Relaxed structures: TiPdGe

In TiPdGe, one Ge atom in 9 (next to 6 Pd and 3 Ti) was replaced by Ag or Cd. All runs used one cell of 27 atoms, in which the atoms and the lattice relaxed.

Ag substituting for Ge (next to 6 Pd and 3 Ti) in TiPdGe (P-62m), 1 in 9, relaxed in r2SCAN:
{"group": "R3m", "cell": {"a": 11.469, "c": 11.177}, "sites": [["Ag", "3a", 0, 0, 0.9992], ["Ge", "3a", 0, 0, 0.3338], ["Ge", "3a", 0, 0, 0.6662], ["Ge", "18c", 0.0014, 0.3344, 0.1669], ["Pd", "9b", 0.0864, 0.1729, 0.4995], ["Pd", "9b", 0.0881, 0.1762, 0.1765], ["Pd", "9b", 0.0892, 0.1784, 0.8232], ["Ti", "9b", 0.1937, 0.3874, 0], ["Ti", "9b", 0.1953, 0.3906, 0.6659], ["Ti", "9b", 0.1961, 0.3922, 0.3347]]}

Ag substituting for Ge (next to 6 Pd and 3 Ti) in TiPdGe (P-62m), 1 in 9, relaxed in PBEsol:
{"group": "R3m", "cell": {"a": 11.415, "c": 11.052}, "sites": [["Ag", "3a", 0, 0, 0.999], ["Ge", "3a", 0, 0, 0.3347], ["Ge", "3a", 0, 0, 0.666], ["Ge", "18c", 0.0012, 0.3341, 0.1667], ["Pd", "9b", 0.0864, 0.1729, 0.5001], ["Pd", "9b", 0.0879, 0.1757, 0.1767], ["Pd", "9b", 0.089, 0.1781, 0.823], ["Ti", "9b", 0.1938, 0.3877, 0.0001], ["Ti", "9b", 0.1962, 0.3924, 0.3343], ["Ti", "9b", 0.1965, 0.393, 0.6657]]}

Ag substituting for Ge (next to 6 Pd and 3 Ti) in TiPdGe (P-62m), 1 in 9, relaxed in HSE06:
{"group": "R3m", "cell": {"a": 11.418, "c": 11.193}, "sites": [["Ag", "3a", 0, 0, 0.9987], ["Ge", "3a", 0, 0, 0.334], ["Ge", "3a", 0, 0, 0.6655], ["Ge", "18c", 0.0013, 0.3341, 0.1673], ["Pd", "9b", 0.0866, 0.1732, 0.4994], ["Pd", "9b", 0.088, 0.176, 0.1771], ["Pd", "9b", 0.0891, 0.1782, 0.8214], ["Ti", "9b", 0.193, 0.3861, 0.0003], ["Ti", "9b", 0.1943, 0.3886, 0.6661], ["Ti", "9b", 0.1953, 0.3906, 0.3352]]}

Cd substituting for Ge (next to 6 Pd and 3 Ti) in TiPdGe (P-62m), 1 in 9, relaxed in r2SCAN:
{"group": "R3m", "cell": {"a": 11.467, "c": 11.246}, "sites": [["Cd", "3a", 0, 0, 0.0018], ["Ge", "3a", 0, 0, 0.333], ["Ge", "3a", 0, 0, 0.6657], ["Ge", "18c", 0.0015, 0.3345, 0.1666], ["Pd", "9b", 0.086, 0.1721, 0.4978], ["Pd", "9b", 0.0885, 0.1769, 0.1773], ["Pd", "9b", 0.0885, 0.1771, 0.8254], ["Ti", "9b", 0.1908, 0.3816, 0.6653], ["Ti", "9b", 0.1933, 0.3866, 0.9994], ["Ti", "9b", 0.1964, 0.3929, 0.3349]]}

Cd substituting for Ge (next to 6 Pd and 3 Ti) in TiPdGe (P-62m), 1 in 9, relaxed in PBEsol:
{"group": "R3m", "cell": {"a": 11.42, "c": 11.111}, "sites": [["Cd", "3a", 0, 0, 0.0021], ["Ge", "3a", 0, 0, 0.3331], ["Ge", "3a", 0, 0, 0.6654], ["Ge", "18c", 0.0001, 0.3321, 0.4998], ["Pd", "9b", 0.0859, 0.1718, 0.4978], ["Pd", "9b", 0.0883, 0.1765, 0.8253], ["Pd", "9b", 0.0886, 0.1771, 0.1776], ["Ti", "9b", 0.1918, 0.3837, 0.6656], ["Ti", "9b", 0.1935, 0.3871, 0.9994], ["Ti", "9b", 0.1967, 0.3934, 0.3345]]}

Cd substituting for Ge (next to 6 Pd and 3 Ti) in TiPdGe (P-62m), 1 in 9, relaxed in HSE06:
{"group": "R3m", "cell": {"a": 11.373, "c": 11.352}, "sites": [["Cd", "3a", 0, 0, 0.0007], ["Ge", "3a", 0, 0, 0.3346], ["Ge", "3a", 0, 0, 0.665], ["Ge", "18c", 0.0013, 0.3338, 0.1667], ["Pd", "9b", 0.0861, 0.1723, 0.4987], ["Pd", "9b", 0.0877, 0.1753, 0.1778], ["Pd", "9b", 0.0881, 0.1762, 0.8234], ["Ti", "9b", 0.1898, 0.3797, 0.6654], ["Ti", "9b", 0.1921, 0.3842, 0.9996], ["Ti", "9b", 0.1949, 0.3897, 0.3349]]}
